Relaxed structures: Ti6BSi2

In Ti6BSi2, a fraction x of the Ti atoms was replaced by Ni. Every composition used one cell of 9 atoms with 6 of these sites, and the atoms and the lattice relaxed.

Ti6BSi2 (P-62m), relaxed in PBEsol (VASP):
{"group": "P-62m", "cell": {"a": 6.728, "c": 3.279}, "sites": [["B", "1a", 0, 0, 0], ["Si", "2d", "1/3", "2/3", 0.5], ["Ti", "3f", 0, 0.6009, 0], ["Ti", "3g", 0, 0.2388, 0.5]]}

Ni6BSi2 (P-62m), relaxed in PBEsol (VASP):
{"group": "P-62m", "cell": {"a": 6.085, "c": 2.797}, "sites": [["B", "1a", 0, 0, 0], ["Ni", "3f", 0, 0.6113, 0], ["Ni", "3g", 0, 0.2455, 0.5], ["Si", "2d", "1/3", "2/3", 0.5]]}
